Computed properties of SrLiCu2 (R-3m)

SrLiCu2 was derived from SrAgCu2 (C2/m) by replacing Ag by Li.

How was it computed?
We optimised the atoms and lattice with plane-wave r2SCAN in our DFT code, keeping the symmetry. For comparison we relaxed it with PBEsol (our DFT code).

Computing times, on virtual CPUs of a shared AMD EPYC server
Method | k-points | One run
r2SCAN (our DFT code) | 9×9×9 | 39 s on 1 CPU
PBEsol (our DFT code) | 9×9×9 | 21 s on 1 CPU
r2SCAN+SOC (VASP) | 9×9×9 | not given
mBEEF (VASP) | 9×9×9 | not given
HSE06 (our DFT code) | 7×7×7 | 56 s on 2 CPUs
sX-LDA (VASP) | 8×8×8 | not given
One run is the wall time to compute the 4-atom cell from scratch, at fixed geometry with those k-points, plus any analysis of its bands, orbitals and charges, which differs between methods. sX-LDA (VASP) takes its exact exchange from every second k-point along each axis.

The plasma energy is the unscreened one, from the bands' slopes on the Fermi surface, which was sampled on a fine grid of its own, and not on the k-mesh. It is not the plasmon's energy, which is shifted by transitions between bands. Among metals that have been measured, Drude fits to optical data mostly come within 10% of such values for simple and noble metals. They are up to about 40% lower for transition metals and their compounds, and lower still for strongly correlated ones. The mean over directions is a root mean square. The resistivity is only the part that phonons cause in a perfect, ordered crystal, by the Boltzmann equation with harmonic phonons and no thermal expansion. In tests, half of 74 compounds measured 1.1 to 2 times r2SCAN's value, or 1.2 to 2.1 times PBEsol's, in part from their defects. A quarter measured more, carbides often several times as much, and a few about a third less than was computed. The mean over directions is the inverse of the mean conductivity, and is near a polycrystal's value.

Where are the atoms?
{"space_group": "R-3m (No. 166, hexagonal axes)", "abc_angstrom": [4.293, 4.293, 15.952], "angles": [90, 90, 120], "sites": [["Cu", "6c", 0, 0, 0.1902], ["Sr", "3a", 0, 0, 0], ["Li", "3b", 0, 0, 0.5]]}

What does the calculation predict?
Property | r2SCAN | PBEsol
Formation energy (eV/atom) | −0.009 | 0.004
Volume per atom (Å³) | 21.21 | 20.54
Resistivity from phonons at 300 K (mean over directions), in μΩ cm | 11.7 | 10.7
Drude plasma energy (mean over directions), in eV | 4.61 | 4.58

It has no band gap in r2SCAN. It has none in HSE06 or sX-LDA either.

What is known of its stability?
At 0 K, r2SCAN finds no imaginary vibration in a supercell of 256 atoms.